Relaxed structures: InS

One point defect at a time was put into InS: S vacancy; In vacancy. The perfect cell has 32 atoms. Its lattice was held, and the atoms relaxed.

A neutral S vacancy in InS (Pnnm), 32-atom cell, relaxed in PBEsol (GPAW):
31
Lattice="-0.1574 0 -8.7373 -7.8022 0 4.5106 0 10.6573 0" pbc="T T T"
In -0.154 1.29 -8.224
In -2.006 6.584 -7.108
S -2.089 1.603 -6.552
S -2.175 8.976 -6.374
In -2.079 4.052 -6.001
In -0.134 9.369 -4.879
In -4.024 9.102 -4.553
S -4.021 3.729 -4.373
S -0.202 6.932 -4.294
S -7.834 6.932 -4.157
In -4.01 1.212 -3.813
In -2.362 6.686 -2.785
In -5.621 6.686 -2.726
S -2.01 1.639 -2.219
S -5.952 1.639 -2.148
S -1.998 9.084 -2.057
S -5.959 9.084 -1.986
In -2.016 4.1 -1.683
In -5.927 4.1 -1.613
In -3.949 9.409 -0.409
S -0.018 3.746 -0.069
S -3.942 3.751 0.004
S -7.866 3.746 0.073
S -3.94 6.951 0.118
In -3.931 1.309 0.603
In -7.866 1.29 0.655
In -5.974 6.584 1.703
S -5.872 1.603 2.256
S -5.779 8.976 2.431
In -5.862 4.052 2.807
In -7.766 9.369 3.999

A neutral In vacancy in InS (Pnnm), 32-atom cell, relaxed in PBEsol (GPAW):
31
Lattice="-0.1574 0 -8.7373 -7.8022 0 4.5106 0 10.6573 0" pbc="T T T"
S -0.156 3.813 -8.67
S -0.154 6.553 -8.557
In -2.19 6.59 -6.909
S -2.084 9.084 -6.58
S -2.215 1.54 -6.486
In -2.134 3.935 -6.055
In -0.09 9.467 -4.998
In -4.023 9.452 -4.825
S -0.081 3.802 -4.492
S -0.079 6.994 -4.407
S -4.07 3.841 -4.308
S -4 6.975 -4.281
In -0.071 1.36 -3.921
In -3.975 1.38 -3.788
In -2.005 6.594 -2.736
In -5.863 6.59 -2.472
S -1.964 1.642 -2.23
S -5.822 1.54 -2.051
S -5.957 9.084 -2.14
S -1.965 9.076 -2.075
In -5.888 3.935 -1.618
In -1.924 4.056 -1.556
In -0.009 8.918 -0.484
In -3.955 9.452 -0.456
S -3.89 3.841 0.059
S -3.959 6.975 0.088
In -3.966 1.38 0.582
In -5.897 6.594 1.704
S -5.92 1.642 2.212
S -5.914 9.076 2.367
In -5.936 4.056 2.886
